Relaxed structures: MgVPd2

In MgVPd2, every Mg atom was replaced by Li, Al or Cd. Each began in the structure of MgVPd2, and the atoms and the lattice relaxed within its symmetry.

MgVPd2 (P4/mmm), relaxed in PBEsol (our DFT code):
{"group": "P4/mmm", "cell": {"a": 2.801, "c": 7.41}, "sites": [["Mg", "1a", 0, 0, 0], ["Pd", "2h", 0.5, 0.5, 0.2604], ["V", "1b", 0, 0, 0.5]]}

MgVPd2 (P4/mmm), relaxed in mBEEF (VASP):
{"group": "P4/mmm", "cell": {"a": 2.81, "c": 7.399}, "sites": [["Mg", "1a", 0, 0, 0], ["Pd", "2h", 0.5, 0.5, 0.2584], ["V", "1b", 0, 0, 0.5]]}

MgVPd2 (P4/mmm), relaxed in HISS (our DFT code):
{"group": "P4/mmm", "cell": {"a": 2.788, "c": 7.512}, "sites": [["Mg", "1a", 0, 0, 0], ["Pd", "2h", 0.5, 0.5, 0.2543], ["V", "1b", 0, 0, 0.5]]}

MgVPd2 (P4/mmm), relaxed in HSE06 (our DFT code):
{"group": "P4/mmm", "cell": {"a": 2.798, "c": 7.482}, "sites": [["Mg", "1a", 0, 0, 0], ["Pd", "2h", 0.5, 0.5, 0.2578], ["V", "1b", 0, 0, 0.5]]}

LiVPd2 (P4/mmm), relaxed in PBEsol (our DFT code):
{"group": "P4/mmm", "cell": {"a": 2.749, "c": 7.114}, "sites": [["Li", "1a", 0, 0, 0], ["Pd", "2h", 0.5, 0.5, 0.2504], ["V", "1b", 0, 0, 0.5]]}

LiVPd2 (P4/mmm), relaxed in mBEEF (VASP):
{"group": "P4/mmm", "cell": {"a": 2.754, "c": 7.013}, "sites": [["Li", "1a", 0, 0, 0], ["Pd", "2h", 0.5, 0.5, 0.245], ["V", "1b", 0, 0, 0.5]]}

LiVPd2 (P4/mmm), relaxed in HISS (our DFT code):
{"group": "P4/mmm", "cell": {"a": 2.753, "c": 7.189}, "sites": [["Li", "1a", 0, 0, 0], ["Pd", "2h", 0.5, 0.5, 0.2474], ["V", "1b", 0, 0, 0.5]]}

LiVPd2 (P4/mmm), relaxed in HSE06 (our DFT code):
{"group": "P4/mmm", "cell": {"a": 2.756, "c": 7.152}, "sites": [["Li", "1a", 0, 0, 0], ["Pd", "2h", 0.5, 0.5, 0.2478], ["V", "1b", 0, 0, 0.5]]}

AlVPd2 (P4/mmm), relaxed in PBEsol (our DFT code):
{"group": "P4/mmm", "cell": {"a": 2.774, "c": 7.198}, "sites": [["Al", "1a", 0, 0, 0], ["Pd", "2h", 0.5, 0.5, 0.239], ["V", "1b", 0, 0, 0.5]]}

AlVPd2 (P4/mmm), relaxed in mBEEF (VASP):
{"group": "P4/mmm", "cell": {"a": 2.779, "c": 7.185}, "sites": [["Al", "1a", 0, 0, 0], ["Pd", "2h", 0.5, 0.5, 0.2345], ["V", "1b", 0, 0, 0.5]]}

AlVPd2 (P4/mmm), relaxed in HISS (our DFT code):
{"group": "P4/mmm", "cell": {"a": 2.798, "c": 7.143}, "sites": [["Al", "1a", 0, 0, 0], ["Pd", "2h", 0.5, 0.5, 0.2298], ["V", "1b", 0, 0, 0.5]]}

AlVPd2 (P4/mmm), relaxed in HSE06 (our DFT code):
{"group": "P4/mmm", "cell": {"a": 2.792, "c": 7.173}, "sites": [["Al", "1a", 0, 0, 0], ["Pd", "2h", 0.5, 0.5, 0.2334], ["V", "1b", 0, 0, 0.5]]}

CdVPd2 (P4/mmm), relaxed in PBEsol (our DFT code):
{"group": "P4/mmm", "cell": {"a": 2.792, "c": 7.714}, "sites": [["Cd", "1a", 0, 0, 0], ["Pd", "2h", 0.5, 0.5, 0.2709], ["V", "1b", 0, 0, 0.5]]}

CdVPd2 (P4/mmm), relaxed in mBEEF (VASP):
{"group": "P4/mmm", "cell": {"a": 2.814, "c": 7.736}, "sites": [["Cd", "1a", 0, 0, 0], ["Pd", "2h", 0.5, 0.5, 0.2733], ["V", "1b", 0, 0, 0.5]]}

CdVPd2 (P4/mmm), relaxed in HISS (our DFT code):
{"group": "P4/mmm", "cell": {"a": 2.792, "c": 7.817}, "sites": [["Cd", "1a", 0, 0, 0], ["Pd", "2h", 0.5, 0.5, 0.2685], ["V", "1b", 0, 0, 0.5]]}

CdVPd2 (P4/mmm), relaxed in HSE06 (our DFT code):
{"group": "P4/mmm", "cell": {"a": 2.808, "c": 7.773}, "sites": [["Cd", "1a", 0, 0, 0], ["Pd", "2h", 0.5, 0.5, 0.2718], ["V", "1b", 0, 0, 0.5]]}

CdVPd2 (P4/mmm), held on the lattice of MgVPd2, relaxed in r2SCAN (our DFT code):
{"group": "P4/mmm", "cell": {"a": 2.82, "c": 7.413}, "sites": [["Cd", "1a", 0, 0, 0], ["Pd", "2h", 0.5, 0.5, 0.269], ["V", "1b", 0, 0, 0.5]]}

CdVPd2 (P4/mmm), held on the lattice of MgVPd2, relaxed in PBEsol (our DFT code):
{"group": "P4/mmm", "cell": {"a": 2.801, "c": 7.41}, "sites": [["Cd", "1a", 0, 0, 0], ["Pd", "2h", 0.5, 0.5, 0.2691], ["V", "1b", 0, 0, 0.5]]}

CdVPd2 (P4/mmm), held on the lattice of MgVPd2, relaxed in mBEEF (VASP):
{"group": "P4/mmm", "cell": {"a": 2.81, "c": 7.399}, "sites": [["Cd", "1a", 0, 0, 0], ["Pd", "2h", 0.5, 0.5, 0.2712], ["V", "1b", 0, 0, 0.5]]}

CdVPd2 (P4/mmm), held on the lattice of MgVPd2, relaxed in HISS (our DFT code):
{"group": "P4/mmm", "cell": {"a": 2.788, "c": 7.512}, "sites": [["Cd", "1a", 0, 0, 0], ["Pd", "2h", 0.5, 0.5, 0.2663], ["V", "1b", 0, 0, 0.5]]}

CdVPd2 (P4/mmm), held on the lattice of MgVPd2, relaxed in HSE06 (our DFT code):
{"group": "P4/mmm", "cell": {"a": 2.798, "c": 7.482}, "sites": [["Cd", "1a", 0, 0, 0], ["Pd", "2h", 0.5, 0.5, 0.2694], ["V", "1b", 0, 0, 0.5]]}
